Crystal record: HfTa3Se7O (Pmm2)

This crystal was built from HfV3O8 (Pmmm; itself made from VO2 by substitution) by replacing V by Ta, then replacing 87.5% of the O by Se in an ordered pattern.

How was it computed?
The DFT code relaxed the cell in PBEsol, with the DFT code's soft PAW datasets, plane waves to 420 eV, Gaussian smearing of 0.1 eV. A copy was also relaxed with the machine-learned potential MACE-MPA-0.

Computing times, on virtual CPUs of a shared Intel Xeon (Granite Rapids) server
Method | k-points | One run
PBEsol | 10×4×4 | 2.7 min on 2 CPUs
r2SCAN | 10×4×4 | 5.5 min on 1 CPU
MACE-MPA-0 | n/a | under 1 s on 1 CPU
One run is the wall time to compute the 12-atom cell from scratch, at fixed geometry with those k-points, plus any analysis of its bands, orbitals and charges, which differs between methods.

An atom moved by 1.0 Å as the cell relaxed, so its bonds may not be those that it was built with. A machine-learned potential finds that this structure, once disturbed, distorts and gains at least 14 meV per atom. The density of states is a broadened average over interpolated bands, and can be 20% or more from the value at the Fermi level itself.

Where are the atoms?
{"space_group": "Pmm2 (No. 25)", "abc_angstrom": [3.423, 8.838, 8.925], "angles": [90, 90, 90], "sites": [["Se", "1a", 0, 0, 0.6804], ["O", "1a", 0, 0, 0.3292], ["Se", "2h", 0.5, 0.2887, 0.4683], ["Se", "1b", 0, 0.5, 0.1906], ["Se", "1b", 0, 0.5, 0.7642], ["Se", "2h", 0.5, 0.1924, 0.0265], ["Ta", "1a", 0, 0, 0.1152], ["Ta", "1c", 0.5, 0, 0.4785], ["Ta", "1b", 0, 0.5, 0.4737], ["Hf", "1d", 0.5, 0.5, 0.9785]]}

What does the calculation predict?
Property | Method and value
Formation energy (eV/atom) | PBEsol gives −0.917, MACE-MPA-0 gives −0.948
Volume per atom (Å³) | PBEsol gives 22.50, MACE-MPA-0 gives 23.47
Density of states within 0.4 eV of E_F (states/eV per atom) | PBEsol gives 0.43

It has no band gap in PBEsol, and the states at the Fermi level are mainly Ta d.

What is known of its stability?
At 0 K, MACE-MPA-0 finds it unstable, with imaginary vibration at the zone centre (down to 87i cm⁻¹).